Relaxed structures: YScAl4N6

Biaxial strain was applied to YScAl4N6 in the (001) plane. Positive strain is tensile. Indices refer to the conventional cell of the ordered crystal (Cm). The atoms and the rest of the lattice relaxed, so that the only stress is the imposed one.

YScAl4N6 (Cm), -1.5% biaxial strain in the (001) plane, relaxed in r2SCAN (VASP):
{"group": "Cm", "cell": {"a": 15.437, "b": 2.969, "c": 5.542, "beta": 107.73}, "sites": [["Al", "2a", 0.1609, 0.5, 0.2902], ["Al", "2a", 0.1744, 0, 0.875], ["Al", "2a", 0.3291, 0.5, 0.1385], ["Al", "2a", 0.4972, 0.5, 0.9956], ["N", "2a", 0.0894, 0.5, 0.9318], ["N", "2a", 0.092, 0, 0.3657], ["N", "2a", 0.2434, 0.5, 0.7852], ["N", "2a", 0.2513, 0, 0.2398], ["N", "2a", 0.4122, 0, 0.0831], ["N", "2a", 0.4182, 0.5, 0.6293], ["Sc", "2a", 0.3254, 0, 0.6635], ["Y", "2a", 0.0064, 0.5, 0.5024]]}

YScAl4N6 (Cm), -1.5% biaxial strain in the (001) plane, relaxed in PBE (VASP):
{"group": "Cm", "cell": {"a": 15.561, "b": 2.997, "c": 5.533, "beta": 107.93}, "sites": [["Al", "2a", 0.1615, 0.5, 0.2952], ["Al", "2a", 0.1739, 0, 0.871], ["Al", "2a", 0.3295, 0.5, 0.1414], ["Al", "2a", 0.4973, 0.5, 0.9951], ["N", "2a", 0.0892, 0.5, 0.933], ["N", "2a", 0.0925, 0, 0.3715], ["N", "2a", 0.2432, 0.5, 0.7811], ["N", "2a", 0.2514, 0, 0.2396], ["N", "2a", 0.4122, 0, 0.082], ["N", "2a", 0.4175, 0.5, 0.6248], ["Sc", "2a", 0.3256, 0, 0.6633], ["Y", "2a", 0.006, 0.5, 0.5022]]}

YScAl4N6 (Cm), -0.75% biaxial strain in the (001) plane, relaxed in r2SCAN (VASP):
{"group": "Cm", "cell": {"a": 15.554, "b": 2.991, "c": 5.479, "beta": 108.23}, "sites": [["Al", "2a", 0.1618, 0.5, 0.2974], ["Al", "2a", 0.174, 0, 0.8701], ["Al", "2a", 0.3291, 0.5, 0.1425], ["Al", "2a", 0.4978, 0.5, 0.9955], ["N", "2a", 0.0895, 0.5, 0.9339], ["N", "2a", 0.0927, 0, 0.3721], ["N", "2a", 0.2428, 0.5, 0.7796], ["N", "2a", 0.2511, 0, 0.2384], ["N", "2a", 0.4119, 0, 0.0814], ["N", "2a", 0.4173, 0.5, 0.6232], ["Sc", "2a", 0.326, 0, 0.664], ["Y", "2a", 0.006, 0.5, 0.502]]}

YScAl4N6 (Cm), -0.75% biaxial strain in the (001) plane, relaxed in PBE (VASP):
{"group": "Cm", "cell": {"a": 15.68, "b": 3.02, "c": 5.466, "beta": 108.48}, "sites": [["Al", "2a", 0.1626, 0.5, 0.3034], ["Al", "2a", 0.1735, 0, 0.8652], ["Al", "2a", 0.3297, 0.5, 0.1473], ["Al", "2a", 0.4978, 0.5, 0.9947], ["N", "2a", 0.0889, 0.5, 0.936], ["N", "2a", 0.0937, 0, 0.3804], ["N", "2a", 0.2427, 0.5, 0.7752], ["N", "2a", 0.251, 0, 0.2374], ["N", "2a", 0.4123, 0, 0.0795], ["N", "2a", 0.416, 0.5, 0.6154], ["Sc", "2a", 0.3261, 0, 0.6638], ["Y", "2a", 0.0058, 0.5, 0.5018]]}

YScAl4N6 (Cm), +0.75% biaxial strain in the (001) plane, relaxed in r2SCAN (VASP):
{"group": "Cm", "cell": {"a": 15.789, "b": 3.036, "c": 5.344, "beta": 109.4}, "sites": [["Al", "2a", 0.1639, 0.5, 0.3145], ["Al", "2a", 0.1731, 0, 0.8548], ["Al", "2a", 0.3301, 0.5, 0.161], ["Al", "2a", 0.4987, 0.5, 0.9963], ["N", "2a", 0.0874, 0.5, 0.9423], ["N", "2a", 0.0964, 0, 0.3977], ["N", "2a", 0.2426, 0.5, 0.7699], ["N", "2a", 0.2496, 0, 0.2322], ["N", "2a", 0.4117, 0.5, 0.5911], ["N", "2a", 0.4145, 0, 0.0732], ["Sc", "2a", 0.3264, 0, 0.6645], ["Y", "2a", 0.0056, 0.5, 0.5025]]}

YScAl4N6 (Cm), +0.75% biaxial strain in the (001) plane, relaxed in PBE (VASP):
{"group": "Cm", "cell": {"a": 15.917, "b": 3.065, "c": 5.355, "beta": 109.54}, "sites": [["Al", "2a", 0.164, 0.5, 0.3174], ["Al", "2a", 0.173, 0, 0.8513], ["Al", "2a", 0.3302, 0.5, 0.1628], ["Al", "2a", 0.4983, 0.5, 0.9956], ["N", "2a", 0.0867, 0.5, 0.9442], ["N", "2a", 0.0971, 0, 0.4049], ["N", "2a", 0.2431, 0.5, 0.7681], ["N", "2a", 0.2494, 0, 0.231], ["N", "2a", 0.411, 0.5, 0.5865], ["N", "2a", 0.4152, 0, 0.0716], ["Sc", "2a", 0.3265, 0, 0.6637], ["Y", "2a", 0.0054, 0.5, 0.5028]]}

YScAl4N6 (Cm), +1.5% biaxial strain in the (001) plane, relaxed in r2SCAN (VASP):
{"group": "Cm", "cell": {"a": 15.848, "b": 3.059, "c": 5.31, "beta": 109.24}, "sites": [["Al", "2a", 0.1641, 0.5, 0.0087], ["Al", "2a", 0.173, 0, 0.4966], ["Al", "2a", 0.3294, 0.5, 0.4949], ["Al", "2a", 0.4989, 0.5, 0.0004], ["N", "2a", 0.0867, 0.5, 0.2277], ["N", "2a", 0.0974, 0, 0.7881], ["N", "2a", 0.243, 0.5, 0.7186], ["N", "2a", 0.2491, 0, 0.2686], ["N", "2a", 0.4103, 0.5, 0.2379], ["N", "2a", 0.416, 0, 0.7616], ["Sc", "2a", 0.3268, 0, 0.9897], ["Y", "2a", 0.0052, 0.5, 0.5071]]}

YScAl4N6 (Cm), +1.5% biaxial strain in the (001) plane, relaxed in PBE (VASP):
{"group": "Cm", "cell": {"a": 15.933, "b": 3.088, "c": 5.328, "beta": 108.95}, "sites": [["Al", "2a", 0.0014, 0, 0.9995], ["Al", "2a", 0.1705, 0, 0.5056], ["Al", "2a", 0.327, 0.5, 0.5011], ["Al", "2a", 0.336, 0, 0.9936], ["N", "2a", 0.0837, 0.5, 0.2366], ["N", "2a", 0.0899, 0, 0.7605], ["N", "2a", 0.2509, 0.5, 0.7305], ["N", "2a", 0.2565, 0, 0.2787], ["N", "2a", 0.4023, 0.5, 0.2163], ["N", "2a", 0.4137, 0, 0.7747], ["Sc", "2a", 0.1731, 0.5, 0.0092], ["Y", "2a", 0.495, 0, 0.4935]]}

YScAl4N6 (Cm), +1.5% biaxial strain in the (001) plane, other dimensions held, relaxed in r2SCAN (VASP):
{"group": "Cm", "cell": {"a": 15.907, "b": 3.059, "c": 5.414, "beta": 109.11}, "sites": [["Al", "2a", 0.1624, 0.5, 0.31], ["Al", "2a", 0.1739, 0, 0.8627], ["Al", "2a", 0.3287, 0.5, 0.1458], ["Al", "2a", 0.4993, 0.5, 0.9956], ["N", "2a", 0.0898, 0.5, 0.9389], ["N", "2a", 0.0931, 0, 0.3821], ["N", "2a", 0.2419, 0.5, 0.7685], ["N", "2a", 0.2508, 0, 0.2346], ["N", "2a", 0.4109, 0, 0.0795], ["N", "2a", 0.4167, 0.5, 0.6166], ["Sc", "2a", 0.3274, 0, 0.6634], ["Y", "2a", 0.0052, 0.5, 0.5021]]}

YScAl4N6 (Cm), +1.5% biaxial strain in the (001) plane, other dimensions held, relaxed in PBE (VASP):
{"group": "Cm", "cell": {"a": 16.035, "b": 3.088, "c": 5.405, "beta": 109.34}, "sites": [["Al", "2a", 0.1627, 0.5, 0.3135], ["Al", "2a", 0.1739, 0, 0.8539], ["Al", "2a", 0.3299, 0.5, 0.1618], ["Al", "2a", 0.4978, 0.5, 0.9944], ["N", "2a", 0.0868, 0.5, 0.9428], ["N", "2a", 0.0967, 0, 0.4025], ["N", "2a", 0.2438, 0.5, 0.7716], ["N", "2a", 0.2496, 0, 0.232], ["N", "2a", 0.4115, 0.5, 0.5887], ["N", "2a", 0.4152, 0, 0.0721], ["Sc", "2a", 0.3267, 0, 0.6641], ["Y", "2a", 0.0055, 0.5, 0.5025]]}
